Relaxed structures: Ge4S2SeTe

A uniaxial stress strained Ge4S2SeTe along [001]. Positive strain is tensile. Indices refer to the conventional cell of the ordered crystal (Cm). The atoms and the rest of the lattice relaxed, so that the only stress is the imposed one.

Ge4S2SeTe (Cm), relaxed in PBEsol (VASP):
{"group": "Cm", "cell": {"a": 13.483, "b": 3.915, "c": 6.709, "beta": 98.46}, "sites": [["Ge", "2a", 0.0002, 0.5, 0.4779], ["Ge", "2a", 0.0022, 0, 0.0151], ["Ge", "2a", 0.235, 0, 0.7595], ["Ge", "2a", 0.2497, 0.5, 0.2276], ["S", "2a", 0.1373, 0.5, 0.887], ["S", "2a", 0.4025, 0, 0.1385], ["Se", "2a", 0.1501, 0, 0.3814], ["Te", "2a", 0.386, 0.5, 0.6341]]}

Ge4S2SeTe (Cm), -1.5% uniaxial strain along [001], relaxed in PBEsol (VASP):
{"group": "Cm", "cell": {"a": 13.573, "b": 3.924, "c": 6.61, "beta": 97.86}, "sites": [["Ge", "2a", 0.0002, 0.5, 0.4795], ["Ge", "2a", 0.0019, 0, 0.015], ["Ge", "2a", 0.2346, 0, 0.7605], ["Ge", "2a", 0.2496, 0.5, 0.2263], ["S", "2a", 0.1366, 0.5, 0.8853], ["S", "2a", 0.4035, 0, 0.1388], ["Se", "2a", 0.151, 0, 0.3816], ["Te", "2a", 0.3856, 0.5, 0.634]]}

Ge4S2SeTe (Cm), +1.5% uniaxial strain along [001], relaxed in PBEsol (VASP):
{"group": "Cm", "cell": {"a": 13.377, "b": 3.908, "c": 6.812, "beta": 98.95}, "sites": [["Ge", "2a", 0.0029, 0, 0.0148], ["Ge", "2a", 0.2355, 0, 0.758], ["Ge", "2a", 0.2499, 0.5, 0.228], ["Ge", "2a", 0.5, 0, 0.4749], ["S", "2a", 0.1381, 0.5, 0.8905], ["S", "2a", 0.4012, 0, 0.1385], ["Se", "2a", 0.1491, 0, 0.3814], ["Te", "2a", 0.3863, 0.5, 0.635]]}

Ge4S2SeTe (Cm), +3% uniaxial strain along [001], relaxed in PBEsol (VASP):
{"group": "Cm", "cell": {"a": 12.967, "b": 3.935, "c": 6.912, "beta": 99.8}, "sites": [["Ge", "2a", 0.2411, 0, 0.7785], ["Ge", "2a", 0.2557, 0.5, 0.254], ["Ge", "2a", 0.4846, 0.5, 0.9951], ["Ge", "2a", 0.4957, 0, 0.5391], ["S", "2a", 0.1117, 0.5, 0.8538], ["S", "2a", 0.3709, 0, 0.0907], ["Se", "2a", 0.3591, 0.5, 0.6113], ["Te", "2a", 0.1182, 0, 0.3564]]}

Ge4S2SeTe (Cm), +3% uniaxial strain along [001], other dimensions held, relaxed in PBEsol (VASP):
{"group": "Cm", "cell": {"a": 13.489, "b": 3.915, "c": 6.912, "beta": 98.71}, "sites": [["Ge", "2a", 0.0027, 0, 0.0141], ["Ge", "2a", 0.2348, 0, 0.7543], ["Ge", "2a", 0.2486, 0.5, 0.2278], ["Ge", "2a", 0.4982, 0, 0.4707], ["S", "2a", 0.1405, 0.5, 0.8954], ["S", "2a", 0.4023, 0, 0.1402], ["Se", "2a", 0.1488, 0, 0.3815], ["Te", "2a", 0.3871, 0.5, 0.637]]}
